BaSrNbTiO6 (P4/mmm)

This crystal was derived from Sr2HfZrO6 (P4/mmm; itself made from SrHfO3 by substitution) by replacing Zr by Ti, then replacing Hf by Nb, then making a 2 + 2 superlattice of Sr and Ba (001) planes (on the ordered crystal's own axes).

Method
VASP relaxed the cell in PBEsol, with PBE PAW potentials (O, Ti_sv, Sr_sv, Nb_sv, Ba_sv), a 520 eV cutoff, Gaussian smearing of 0.1 eV. A copy was also relaxed with the machine-learned potential SevenNet-0.

Computing times, on virtual CPUs of a shared server
Method | k-points | One run
PBEsol (VASP) | 8×8×2 | not given
r2SCAN (Quantum ESPRESSO) | 8×8×2 | 16 min on 16 CPUs
SevenNet-0 | n/a | under 1 s on 1 CPU
One run is the wall time to compute the 20-atom cell from scratch, at fixed geometry with those k-points, plus any analysis of its bands, orbitals and charges, which differs between methods.

The density of states is a broadened average over interpolated bands, and can be 20% or more from the value at the Fermi level itself. A review of the runs doubts the density of states from PBEsol (VASP) and r2SCAN (Quantum ESPRESSO), as the k-mesh, or the interpolation on it, may be too coarse.

Properties
Method | Formation energy (eV/atom) | Volume per atom (Å³) | Bulk modulus (GPa) | Density of states within 0.4 eV of E_F (states/eV per atom)
PBEsol | −3.130 | 12.79 | n/a | 0.20
SevenNet-0 | −2.979 | 13.41 | 159 | n/a

It has no band gap in PBEsol, and the states at the Fermi level are mainly Ti d and Nb d.

Stability
At 0 K, SevenNet-0 finds it unstable, with imaginary vibration in a supercell of 80 atoms (down to 114i cm⁻¹).

Structure
The crystal is tetragonal (P4/mmm). Its primitive cell in POSCAR format:
BaSrNbTiO6
1.0
4.0011 0 0
0 4.0011 0
0 0 15.9802
O Ba Sr Ti Nb
12 2 2 2 2
Direct
0 0 0.3726
0 0 0.8764
0 0.5 0
0 0.5 0.5
0.5 0 0
0.5 0 0.5
0 0 0.1236
0 0 0.6274
0 0.5 0.2437
0 0.5 0.7563
0.5 0 0.2437
0.5 0 0.7563
0.5 0.5 0.3681
0.5 0.5 0.6319
0.5 0.5 0.8689
0.5 0.5 0.1311
0 0 0.2464
0 0 0.7536
0 0 0
0 0 0.5